Mg4Hf3ZrNi8 (I4/mmm)

This crystal was modelled from MgZrNi2 (Fm-3m) by rearranging the Mg and Zr atoms into a pattern of space group P4/mmm, then replacing 75% of the Zr by Hf in an ordered pattern.

Method
r2SCAN: meta-GGA DFT (VASP), gave the structure
PET-OMat-S: machine-learned potential, relaxed for itself

Computing times, on virtual CPUs of a shared Intel Xeon server
Method | k-points | One run
r2SCAN (VASP) | 7×7×7 | 4.6 min on 16 CPUs
PET-OMat-S | n/a | under 1 s on 1 CPU
One run is the wall time to compute the 16-atom cell from scratch, at fixed geometry with those k-points, plus any analysis of its bands, orbitals and charges, which differs between methods.

The properties listed below are for a state with no moment on Ni. The density of states is a broadened average over interpolated bands, and can be 20% or more from the value at the Fermi level itself.

Properties
Property | r2SCAN | PET-OMat-S
Formation energy (eV/atom) | −0.274 | −0.298
Volume per atom (Å³) | 14.79 | 15.12
Bulk modulus (GPa) | n/a | 119
Density of states within 0.4 eV of E_F (states/eV per atom) | 0.69 | n/a

It has no band gap in r2SCAN.

Stability
At 0 K, PET-OMat-S finds no imaginary vibration at the zone centre.

Structure
The crystal is tetragonal (I4/mmm). Its primitive cell in POSCAR format:
Mg4Hf3ZrNi8
1.0
6.0868 0 0
3.0434 0 -6.2342
3.0434 6.2342 0
Mg Hf Zr Ni
4 3 1 8
Direct
0.9999 0 0.0003
0.9999 0.5003 0.5
0.5001 0 0.9997
0.5001 0.4997 0.5
0.75 0.5 0
0.75 0 0.5
0.25 0.5 0
0.25 0 0.5
0.2505 0.2515 0.7515
0.2495 0.7485 0.2485
0.7466 0.2515 0.7515
0.7534 0.7485 0.2485
0.9981 0.2515 0.2485
0.9981 0.7485 0.7515
0.5019 0.2515 0.2485
0.5019 0.7485 0.7515